Relaxed structures: Cu2InGaO4

The amount of Cl in Cu2InGaO4 was varied, by putting it in place of one O atom (next to 1 Cu) in cells of 32 and 8 atoms. In each cell the atoms and the lattice relaxed.

Cl substituting for O (next to 1 Cu) in Cu2InGaO4 (P-3m1), 6.25% Cl, relaxed in PBE:
32
Lattice="6.4592 -0.0211 0.0866 -3.2479 5.5832 -0.0866 0.1604 -0.0926 11.7767" pbc="T T T"
In 3.133 0.045 0.126
O -1.787 4.678 1.046
O 3.12 1.968 1.133
O 1.539 4.673 1.126
Cl -0.285 2.019 1.732
Cu -1.664 4.554 2.932
Cu 3.288 1.924 3.018
Cu 1.72 4.569 3.006
Cu 0.968 1.295 3.371
O -1.487 4.546 4.803
O 3.384 1.775 4.89
O 1.732 4.562 4.877
O 0.16 1.761 5.046
Ga -1.487 2.712 5.816
Ga -3.135 5.511 5.828
Ga 0.11 5.498 5.808
Ga 1.724 2.719 5.915
O 3.322 3.644 6.805
O 0.09 3.688 6.815
O 1.78 0.826 6.873
O 4.916 0.838 6.902
Cu 3.259 3.68 8.642
Cu 1.774 0.829 8.741
Cu 0.104 3.746 8.676
Cu 4.873 0.797 8.762
O 3.24 3.692 10.484
O 4.902 0.84 10.641
O 1.696 0.874 10.626
O 0.081 3.698 10.555
In 4.826 2.776 11.557
In 6.514 -0.089 11.75
In 1.692 2.767 11.663

Cl substituting for O (next to 1 Cu) in Cu2InGaO4 (P-3m1), 25% Cl, relaxed in PBE:
8
Lattice="3.2212 0 0 -1.6106 2.7896 0 0 0 13.1889" pbc="T T T"
Cl 0 1.86 1.781
Cu 0 1.86 3.898
O 0 1.86 5.772
Ga 0 0 6.723
O 1.611 0.93 7.679
Cu 1.611 0.93 9.54
O 1.611 0.93 11.385
In 0 0 12.572
